Relaxed structures: SnO2

In SnO2, a fraction x of the Sn atoms was replaced by Zr. Every composition used one cell of 12 atoms with 4 of these sites, and the atoms and the lattice relaxed.

SnO2 (C2/m), relaxed in HSE06 (our DFT code):
{"group": "C2/m", "cell": {"a": 12.985, "b": 3.96, "c": 6.799, "beta": 106.95}, "sites": [["O", "4i", 0.062, 0, 0.8877], ["O", "4i", 0.1214, 0, 0.5025], ["O", "4i", 0.1455, 0.5, 0.2084], ["O", "4i", 0.2386, 0.5, 0.8569], ["Sn", "4i", 0.1015, 0, 0.2107], ["Sn", "4i", 0.1944, 0, 0.7901]]}

SnO2 (C2/m), relaxed in optPBE-vdW (VASP):
{"group": "C2/m", "cell": {"a": 13.261, "b": 4.017, "c": 6.914, "beta": 107.54}, "sites": [["O", "4i", 0.0617, 0, 0.8901], ["O", "4i", 0.1121, 0, 0.5023], ["O", "4i", 0.1489, 0.5, 0.2162], ["O", "4i", 0.2379, 0.5, 0.8569], ["Sn", "4i", 0.1022, 0, 0.2132], ["Sn", "4i", 0.1922, 0, 0.7887]]}

ZrSn3O8 (Cm), relaxed in HSE06 (our DFT code):
{"group": "Cm", "cell": {"a": 13.015, "b": 3.963, "c": 6.884, "beta": 106.83}, "sites": [["O", "2a", 0.0587, 0, 0.8813], ["O", "2a", 0.1293, 0, 0.508], ["O", "2a", 0.1479, 0.5, 0.2119], ["O", "2a", 0.2383, 0.5, 0.8566], ["O", "2a", 0.2603, 0, 0.1378], ["O", "2a", 0.3538, 0, 0.7913], ["O", "2a", 0.3773, 0.5, 0.493], ["O", "2a", 0.4371, 0.5, 0.1108], ["Sn", "2a", 0.1939, 0, 0.7985], ["Sn", "2a", 0.3057, 0.5, 0.207], ["Sn", "2a", 0.3974, 0.5, 0.7837], ["Zr", "2a", 0.1003, 0, 0.22]]}

ZrSn3O8 (Cm), relaxed in optPBE-vdW (VASP):
{"group": "Cm", "cell": {"a": 13.226, "b": 4.014, "c": 7.008, "beta": 107.1}, "sites": [["O", "2a", 0.0582, 0, 0.8844], ["O", "2a", 0.1276, 0, 0.5064], ["O", "2a", 0.1482, 0.5, 0.2152], ["O", "2a", 0.2373, 0.5, 0.8568], ["O", "2a", 0.2594, 0, 0.1388], ["O", "2a", 0.3516, 0, 0.7879], ["O", "2a", 0.3858, 0.5, 0.4931], ["O", "2a", 0.4374, 0.5, 0.1098], ["Sn", "2a", 0.1915, 0, 0.797], ["Sn", "2a", 0.3066, 0.5, 0.2091], ["Sn", "2a", 0.3965, 0.5, 0.7813], ["Zr", "2a", 0.1, 0, 0.2202]]}

ZrSnO4 (C2/m), relaxed in HSE06 (our DFT code):
{"group": "C2/m", "cell": {"a": 13.091, "b": 3.972, "c": 6.949, "beta": 107.25}, "sites": [["O", "4i", 0.0593, 0, 0.8793], ["O", "4i", 0.1302, 0, 0.5106], ["O", "4i", 0.1483, 0.5, 0.2105], ["O", "4i", 0.2384, 0.5, 0.8623], ["Sn", "4i", 0.1945, 0, 0.8009], ["Zr", "4i", 0.1011, 0, 0.223]]}

ZrSnO4 (C2/m), relaxed in PBEsol (our DFT code):
{"group": "C2/m", "cell": {"a": 13.125, "b": 3.979, "c": 6.964, "beta": 107.24}, "sites": [["O", "4i", 0.0589, 0, 0.88], ["O", "4i", 0.1296, 0, 0.5093], ["O", "4i", 0.148, 0.5, 0.2101], ["O", "4i", 0.2392, 0.5, 0.8622], ["Sn", "4i", 0.1943, 0, 0.8005], ["Zr", "4i", 0.1012, 0, 0.2219]]}

ZrSnO4 (C2/m), relaxed in r2SCAN (our DFT code):
{"group": "C2/m", "cell": {"a": 13.128, "b": 3.98, "c": 6.974, "beta": 107.34}, "sites": [["O", "4i", 0.0593, 0, 0.8794], ["O", "4i", 0.1301, 0, 0.5113], ["O", "4i", 0.1483, 0.5, 0.2105], ["O", "4i", 0.2381, 0.5, 0.8626], ["Sn", "4i", 0.1946, 0, 0.8017], ["Zr", "4i", 0.101, 0, 0.2235]]}

ZrSnO4 (C2/m), relaxed in optPBE-vdW (VASP):
{"group": "C2/m", "cell": {"a": 13.271, "b": 4.015, "c": 7.066, "beta": 107.3}, "sites": [["O", "4i", 0.0588, 0, 0.8802], ["O", "4i", 0.1287, 0, 0.5087], ["O", "4i", 0.1478, 0.5, 0.2108], ["O", "4i", 0.2389, 0.5, 0.8613], ["Sn", "4i", 0.1935, 0, 0.799], ["Zr", "4i", 0.101, 0, 0.2228]]}

Zr3SnO8 (Cm), relaxed in HSE06 (our DFT code):
{"group": "Cm", "cell": {"a": 13.156, "b": 3.967, "c": 7.0, "beta": 107.15}, "sites": [["O", "2a", 0.0595, 0, 0.8775], ["O", "2a", 0.131, 0, 0.5063], ["O", "2a", 0.1456, 0.5, 0.2112], ["O", "2a", 0.2375, 0.5, 0.8525], ["O", "2a", 0.2602, 0, 0.1376], ["O", "2a", 0.352, 0, 0.7906], ["O", "2a", 0.3721, 0.5, 0.4939], ["O", "2a", 0.4413, 0.5, 0.1194], ["Sn", "2a", 0.1931, 0, 0.795], ["Zr", "2a", 0.1015, 0, 0.2196], ["Zr", "2a", 0.307, 0.5, 0.2102], ["Zr", "2a", 0.399, 0.5, 0.7862]]}

Zr3SnO8 (Cm), relaxed in PBEsol (our DFT code):
{"group": "Cm", "cell": {"a": 13.169, "b": 3.968, "c": 7.008, "beta": 107.19}, "sites": [["O", "2a", 0.0589, 0, 0.8785], ["O", "2a", 0.1304, 0, 0.5049], ["O", "2a", 0.1457, 0.5, 0.2105], ["O", "2a", 0.2382, 0.5, 0.8534], ["O", "2a", 0.2604, 0, 0.1375], ["O", "2a", 0.3522, 0, 0.7902], ["O", "2a", 0.3728, 0.5, 0.4947], ["O", "2a", 0.4413, 0.5, 0.1197], ["Sn", "2a", 0.1927, 0, 0.7949], ["Zr", "2a", 0.1016, 0, 0.2182], ["Zr", "2a", 0.3071, 0.5, 0.2106], ["Zr", "2a", 0.3987, 0.5, 0.787]]}

Zr3SnO8 (Cm), relaxed in r2SCAN (our DFT code):
{"group": "Cm", "cell": {"a": 13.197, "b": 3.975, "c": 7.027, "beta": 107.22}, "sites": [["O", "2a", 0.0594, 0, 0.8777], ["O", "2a", 0.131, 0, 0.5069], ["O", "2a", 0.1455, 0.5, 0.211], ["O", "2a", 0.2372, 0.5, 0.8523], ["O", "2a", 0.2604, 0, 0.1362], ["O", "2a", 0.352, 0, 0.7906], ["O", "2a", 0.3727, 0.5, 0.4939], ["O", "2a", 0.4413, 0.5, 0.1196], ["Sn", "2a", 0.1931, 0, 0.7958], ["Zr", "2a", 0.1014, 0, 0.22], ["Zr", "2a", 0.3071, 0.5, 0.2101], ["Zr", "2a", 0.3991, 0.5, 0.786]]}

Zr3SnO8 (Cm), relaxed in optPBE-vdW (VASP):
{"group": "Cm", "cell": {"a": 13.315, "b": 4.004, "c": 7.107, "beta": 107.24}, "sites": [["O", "2a", 0.059, 0, 0.8787], ["O", "2a", 0.1293, 0, 0.5045], ["O", "2a", 0.1455, 0.5, 0.2104], ["O", "2a", 0.238, 0.5, 0.8529], ["O", "2a", 0.2614, 0, 0.1393], ["O", "2a", 0.3526, 0, 0.7897], ["O", "2a", 0.3727, 0.5, 0.4948], ["O", "2a", 0.4413, 0.5, 0.1199], ["Sn", "2a", 0.1921, 0, 0.7935], ["Zr", "2a", 0.1012, 0, 0.2192], ["Zr", "2a", 0.3078, 0.5, 0.2114], ["Zr", "2a", 0.3991, 0.5, 0.7858]]}

ZrO2 (C2/m), relaxed in optPBE-vdW (VASP):
{"group": "C2/m", "cell": {"a": 13.354, "b": 4.011, "c": 7.121, "beta": 107.17}, "sites": [["O", "4i", 0.0589, 0, 0.8778], ["O", "4i", 0.1292, 0, 0.5042], ["O", "4i", 0.1439, 0.5, 0.2099], ["O", "4i", 0.2391, 0.5, 0.8532], ["Zr", "4i", 0.1009, 0, 0.212], ["Zr", "4i", 0.1922, 0, 0.787]]}
